Relaxed structures: PbCdSSe

Films of PbCdSSe with (11-20) faces were cut to different thicknesses. Each has the bulk's composition, and bare surfaces. The in-plane lattice was held at the bulk's, and all atoms relaxed.

PbCdSSe (R3m), relaxed in PBE (Quantum ESPRESSO):
{"group": "R3m", "cell": {"a": 4.147, "c": 20.298}, "sites": [["Cd", "3a", 0, 0, 0.5041], ["Pb", "3a", 0, 0, 0.9974], ["S", "3a", 0, 0, 0.2409], ["Se", "3a", 0, 0, 0.7576]]}

The (11-20) surface of PbCdSSe (R3m), 4.1 Å film, relaxed in PBE (Quantum ESPRESSO):
8
Lattice="7.1793 -0.0011 0 -2.3933 6.7706 0 0 0 15.0695" pbc="T T F"
Se 1.354 1.287 6.377
Pb 5.876 3.556 6.525
S 3.598 5.326 6.674
Cd 1.137 6.754 7.422
Cd 2.334 3.369 7.648
S 4.795 1.941 8.396
Pb 7.072 0.171 8.544
Se 0.158 4.673 8.692

The (11-20) surface of PbCdSSe (R3m), 6.2 Å film, relaxed in PBE (Quantum ESPRESSO):
12
Lattice="7.1793 -0.0011 0 -2.3933 6.7706 0 0 0 17.1391" pbc="T T F"
Se 2.264 1.78 6.099
Pb 4.725 3.231 6.125
S 3.653 5.699 6.396
Cd 1.324 6.504 6.918
Pb 0.036 0.065 8.57
S 5.028 1.949 8.57
Cd 1.973 2.791 8.57
Se 0.139 4.771 8.57
Cd 1.324 6.504 10.221
S 3.653 5.699 10.743
Se 2.264 1.78 11.04
Pb 4.725 3.231 11.014

The (11-20) surface of PbCdSSe (R3m), 8.3 Å film, relaxed in PBE (Quantum ESPRESSO):
16
Lattice="7.1793 -0.0011 0 -2.3933 6.7706 0 0 0 19.2086" pbc="T T F"
Se 1.392 1.266 5.996
Pb 5.831 3.575 6.19
S 3.496 5.286 6.271
Cd 3.625 0.018 6.937
Cd 2.327 3.313 7.326
S 4.785 1.982 8.096
Pb 7.105 0.098 8.214
Se 0.155 4.769 8.297
Se 1.352 1.383 10.911
Pb 5.909 3.483 10.995
S 3.588 5.367 11.113
Cd 1.13 6.699 11.883
Cd 2.428 3.403 12.271
S 4.693 1.901 12.938
Pb 7.028 0.19 13.019
Se 0.195 4.652 13.213
